GaSi5 (P-6m2)

GaSi5 was derived from GaAl5 (P-6m2) by replacing Al by Si.

Method
We optimised the atoms and lattice with plane-wave r2SCAN in our DFT code, keeping the symmetry. For comparison we relaxed it with PBEsol (our DFT code).

Computing times, on virtual CPUs of a shared Intel Xeon server
Method | k-points | One run
r2SCAN (our DFT code) | 15×15×3 | 65 s on 1 CPU
PBEsol (our DFT code) | 15×15×3 | 43 s on 1 CPU
r2SCAN+SOC (our DFT code) | 15×15×3 | 92 s on 1 CPU
HSE06 (our DFT code) | 12×12×3 | 2.6 min on 2 CPUs
HSE12s (our DFT code) | 12×12×3 | 2.2 min on 2 CPUs
RPA@r2SCAN (VASP) | n/a | not given
One run is the wall time to compute the 6-atom cell from scratch, at fixed geometry with those k-points, plus any analysis of its bands, orbitals and charges, which differs between methods. The RPA's time for a cell covers about twenty starts of its program, on the primitive cell and several k-meshes, which count as one run.

A machine-learned potential finds that this structure, once disturbed, distorts and gains at least 196 meV per atom. The plasma energy is the unscreened one, from the bands' slopes on the Fermi surface, which was sampled on a fine grid of its own, and not on the k-mesh. It is not the plasmon's energy, which is shifted by transitions between bands. Among metals that have been measured, Drude fits to optical data mostly come within 10% of such values for simple and noble metals. They are up to about 40% lower for transition metals and their compounds, and lower still for strongly correlated ones. The mean over directions is a root mean square. The product ρλ of resistivity and mean free path follows from the Fermi surface alone, which was sampled on a fine grid of its own, and not on the k-mesh. It assumes one mean free path λ for all electrons, and gives neither ρ nor λ by itself. The smaller it is, the less resistivity a thin film's or wire's surfaces add. As a guide to real films it is rough: among metals that have been measured, fits to resistivity against thickness match it for some, and are larger for most, at times tenfold. The mean over directions is a harmonic one, and can be far from the value in any one direction: here the values in the basal plane and along c differ by a factor of up to 1.6.

Structure
data_GaSi5
_symmetry_space_group_name_H-M 'P-6m2'
_symmetry_Int_Tables_number 187
_cell_length_a 2.704
_cell_length_b 2.704
_cell_length_c 13.728
_cell_angle_alpha 90
_cell_angle_beta 90
_cell_angle_gamma 120
loop_
_atom_site_label
_atom_site_fract_x
_atom_site_fract_y
_atom_site_fract_z
Si1 0 0 0.5
Si2 0.6667 0.3333 0.3397
Si3 0 0 0.1802
Ga1 0.6667 0.3333 0

Stability
At 0 K, PBEsol finds it unstable, with imaginary vibration at the zone centre (down to 66i cm⁻¹). In r2SCAN it is unstable against its elements. The RPA's numerical error is about 5 meV per atom in a crystal with a clear gap and 15 in one without, or at times three times that, so it doesn't resolve smaller differences. In RPA@r2SCAN (VASP), at the r2SCAN geometry, this crystal's formation energy from the elements is 0.613 eV/atom.

Properties
Formation energy (eV/atom): r2SCAN gives 0.629, PBEsol gives 0.339
Volume per atom (Å³): r2SCAN gives 14.49, PBEsol gives 14.59
Drude plasma energy (mean over directions), in eV: r2SCAN gives 13.19, PBEsol gives 13.19
Resistivity times mean free path, ρλ (mean over directions), in 10⁻¹⁶ Ω m²: r2SCAN gives 4.84, PBEsol gives 4.66

It has no band gap in r2SCAN, and the states at the Fermi level are mainly Si p and Si s. It has none in HSE06 or HSE12s either.